Relaxed structures: Mg2Cd3Hg3Se8

In Mg2Cd3Hg3Se8, every Se atom was replaced by S or Te. Each began in the structure of Mg2Cd3Hg3Se8, and the atoms and the lattice relaxed within its symmetry.

Mg2Cd3Hg3Se8 (P222), relaxed in vdW-DF-cx (SIESTA):
{"group": "P222", "cell": {"a": 6.055, "b": 6.167, "c": 12.265}, "sites": [["Cd", "1h", 0.5, 0.5, 0.5], ["Cd", "2s", 0, 0.5, 0.2495], ["Hg", "1e", 0.5, 0.5, 0], ["Hg", "2r", 0.5, 0, 0.253], ["Mg", "1a", 0, 0, 0], ["Mg", "1d", 0, 0, 0.5], ["Se", "4u", 0.2426, 0.2492, 0.3786], ["Se", "4u", 0.2435, 0.2448, 0.8764]]}

Mg2Cd3Hg3S8 (P222), relaxed in PBE (VASP):
{"group": "P222", "cell": {"a": 5.874, "b": 5.911, "c": 11.799}, "sites": [["Cd", "1h", 0.5, 0.5, 0.5], ["Cd", "2s", 0, 0.5, 0.2507], ["Hg", "1e", 0.5, 0.5, 0], ["Hg", "2r", 0.5, 0, 0.2512], ["Mg", "1a", 0, 0, 0], ["Mg", "1d", 0, 0, 0.5], ["S", "4u", 0.2395, 0.2431, 0.8779], ["S", "4u", 0.241, 0.2455, 0.3799]]}

Mg2Cd3Hg3S8 (P222), relaxed in vdW-DF-cx (SIESTA):
{"group": "P222", "cell": {"a": 5.784, "b": 5.901, "c": 11.725}, "sites": [["Cd", "1h", 0.5, 0.5, 0.5], ["Cd", "2s", 0, 0.5, 0.2499], ["Hg", "1e", 0.5, 0.5, 0], ["Hg", "2r", 0.5, 0, 0.2527], ["Mg", "1a", 0, 0, 0], ["Mg", "1d", 0, 0, 0.5], ["S", "4u", 0.2415, 0.2442, 0.8768], ["S", "4u", 0.2417, 0.2483, 0.3793]]}

Mg2Cd3Hg3Te8 (P222), relaxed in PBE (VASP):
{"group": "P222", "cell": {"a": 6.592, "b": 6.615, "c": 13.212}, "sites": [["Cd", "1h", 0.5, 0.5, 0.5], ["Cd", "2s", 0, 0.5, 0.2503], ["Hg", "1e", 0.5, 0.5, 0], ["Hg", "2r", 0.5, 0, 0.2504], ["Mg", "1a", 0, 0, 0], ["Mg", "1d", 0, 0, 0.5], ["Te", "4u", 0.2455, 0.2473, 0.8761], ["Te", "4u", 0.2461, 0.2483, 0.3771]]}

Mg2Cd3Hg3Te8 (P222), relaxed in vdW-DF-cx (SIESTA):
{"group": "P222", "cell": {"a": 6.523, "b": 6.547, "c": 13.078}, "sites": [["Cd", "1h", 0.5, 0.5, 0.5], ["Cd", "2s", 0, 0.5, 0.2504], ["Hg", "1e", 0.5, 0.5, 0], ["Hg", "2r", 0.5, 0, 0.2508], ["Mg", "1a", 0, 0, 0], ["Mg", "1d", 0, 0, 0.5], ["Te", "4u", 0.2475, 0.2485, 0.8754], ["Te", "4u", 0.2478, 0.2494, 0.3763]]}

Mg2Cd3Hg3S8 (P222), held on the lattice of Mg2Cd3Hg3Se8, relaxed in r2SCAN (VASP):
{"group": "P222", "cell": {"a": 6.085, "b": 6.124, "c": 12.221}, "sites": [["Cd", "1h", 0.5, 0.5, 0.5], ["Cd", "2s", 0, 0.5, 0.2508], ["Hg", "1e", 0.5, 0.5, 0], ["Hg", "2r", 0.5, 0, 0.251], ["Mg", "1a", 0, 0, 0], ["Mg", "1d", 0, 0, 0.5], ["S", "4u", 0.2402, 0.2442, 0.8774], ["S", "4u", 0.2419, 0.2465, 0.3794]]}

Mg2Cd3Hg3S8 (P222), held on the lattice of Mg2Cd3Hg3Se8, relaxed in PBE (VASP):
{"group": "P222", "cell": {"a": 6.156, "b": 6.188, "c": 12.353}, "sites": [["Cd", "1h", 0.5, 0.5, 0.5], ["Cd", "2s", 0, 0.5, 0.2508], ["Hg", "1e", 0.5, 0.5, 0], ["Hg", "2r", 0.5, 0, 0.2513], ["Mg", "1a", 0, 0, 0], ["Mg", "1d", 0, 0, 0.5], ["S", "4u", 0.2397, 0.2441, 0.8773], ["S", "4u", 0.2416, 0.2467, 0.3797]]}

Mg2Cd3Hg3S8 (P222), held on the lattice of Mg2Cd3Hg3Se8, relaxed in vdW-DF-cx (SIESTA):
{"group": "P222", "cell": {"a": 6.057, "b": 6.166, "c": 12.265}, "sites": [["Cd", "1h", 0.5, 0.5, 0.5], ["Cd", "2s", 0, 0.5, 0.2504], ["Hg", "1e", 0.5, 0.5, 0], ["Hg", "2r", 0.5, 0, 0.2518], ["Mg", "1a", 0, 0, 0], ["Mg", "1d", 0, 0, 0.5], ["S", "4u", 0.2435, 0.2461, 0.8762], ["S", "4u", 0.244, 0.2487, 0.3783]]}
